Relaxed structures: Au2CuSnTe4

One point defect at a time was put into Au2CuSnTe4: Au-on-Sn antisite; H interstitial. The perfect cell has 32 atoms. Its lattice was held, and the atoms relaxed.

Au2CuSnTe4 (I-42m), relaxed in PBEsol (VASP):
{"group": "I-42m", "cell": {"a": 6.147, "c": 12.528}, "sites": [["Au", "4d", 0, 0.5, 0.25], ["Cu", "2a", 0, 0, 0], ["Sn", "2b", 0, 0, 0.5], ["Te", "8i", 0.2296, 0.2296, 0.8745]]}

A neutral Au-on-Sn antisite in Au2CuSnTe4 (I-42m), 32-atom cell, relaxed in PBEsol (VASP):
{"group": "I-4m2", "cell": {"a": 8.694, "c": 25.056}, "sites": [["Au", "2a", 0, 0, 0], ["Au", "16j", 0.2427, 0.2508, 0.8767], ["Cu", "4e", 0, 0, 0.2508], ["Cu", "4f", 0, 0.5, 0.5013], ["Sn", "2b", 0, 0, 0.5], ["Sn", "2c", 0, 0.5, 0.25], ["Sn", "2d", 0, 0.5, 0.75], ["Te", "8i", 0, 0.2282, 0.1868], ["Te", "8i", 0, 0.2306, 0.6858], ["Te", "8i", 0, 0.2601, 0.9423], ["Te", "8i", 0, 0.2716, 0.4371]]}

A neutral H interstitial in Au2CuSnTe4 (I-42m), 32-atom cell, relaxed in PBEsol (VASP):
33
Lattice="6.1474 6.1474 0 -6.1474 6.1474 0 0 6.1474 12.5281" pbc="T T T"
Sn -2.988 3.088 0.01
Cu -6.04 6.124 0.021
Te -1.321 7.614 1.449
Te 1.468 4.752 1.544
Te 4.751 7.486 1.541
Te 1.578 10.959 1.648
Au 0.032 3.059 2.986
Au 0.079 9.262 3.079
Au 3.116 6.128 3.173
Au -2.862 6.212 3.197
H -1.893 7.042 4.153
Te -1.612 4.31 4.704
Te -4.579 7.781 4.676
Te 1.641 7.767 4.673
Te -1.657 10.549 4.674
Sn 0.014 6.07 6.25
Cu -3.097 9.144 6.227
Cu 3.031 9.153 6.277
Sn -0.017 12.205 6.266
Te -1.666 7.744 7.793
Te -4.441 10.598 7.817
Te -1.655 13.908 7.82
Te 1.709 10.631 7.856
Au 0.004 9.167 9.31
Au 0.008 15.342 9.337
Au -3.051 12.251 9.41
Au 3.119 12.279 9.463
Te 1.426 7.547 10.914
Te -1.342 10.851 10.913
Te 4.824 10.865 10.966
Te 1.462 13.759 10.957
Sn 3.075 9.234 12.459
Cu 0.071 12.268 12.465
